CaPb5SnGeO2 (Amm2)

CaPb5SnGeO2 was derived from Sr3SnO (Pm-3m) by making a 1 + 1 superlattice of Sn and Ge (110) planes, then replacing 16.7% of the Sr by Ca in an ordered pattern, then replacing Sr by Pb.

Structure relaxed by PBEsol in the program VASP. Relaxed separately: the machine-learned potential MACE-MPA-0, r2SCAN (our DFT code) and LDA (our DFT code).

Computing times, on virtual CPUs of a shared Intel Xeon (Granite Rapids) server
Method | k-points | One run
PBEsol (VASP) | 6×5×5 | not given
LDA (our DFT code) | 6×5×5 | 46 s on 1 CPU
r2SCAN (our DFT code) | 6×5×5 | 1.8 min on 1 CPU
HSE03 (our DFT code) | 4×3×3 | 3.5 min on 2 CPUs
MACE-MPA-0 | n/a | under 1 s on 1 CPU
One run is the wall time to compute the 10-atom cell from scratch, at fixed geometry with those k-points, plus any analysis of its bands, orbitals and charges, which differs between methods.

The density of states is a broadened average over interpolated bands, and can be 20% or more from the value at the Fermi level itself.

The crystal is orthorhombic (Amm2). Its primitive cell in POSCAR format:
CaPb5SnGeO2
1.0
-5.0921 -0.0001 0
0 0.3781 -6.8695
0.0001 -6.8695 0.3781
O Ca Pb Ge Sn
2 1 5 1 1
Direct
0.5 0.9933 0.4519
0.5 0.5481 0.0067
0.5 0.6899 0.3101
0.5 0.2976 0.7024
0.5 0.8053 0.8142
0.5 0.1858 0.1947
0 0.9892 0.5226
0 0.4774 0.0108
0 0.0235 0.9765
0 0.4899 0.5101

Property | Method and value
Formation energy (eV/atom) | PBEsol gives −0.554, MACE-MPA-0 gives −0.583, r2SCAN gives −0.561, LDA gives −0.622
Volume per atom (Å³) | PBEsol gives 23.96, MACE-MPA-0 gives 25.40, r2SCAN gives 24.89, LDA gives 23.15
Density of states at E_F (states/eV per atom) | PBEsol gives 0.29, r2SCAN gives 0.19, LDA gives 0.29
Highest phonon at Γ (cm⁻¹) | MACE-MPA-0 gives 391

It has no band gap in PBEsol.

At 0 K, PBEsol in our DFT code finds it unstable, with imaginary vibration at the zone centre (down to 66i cm⁻¹).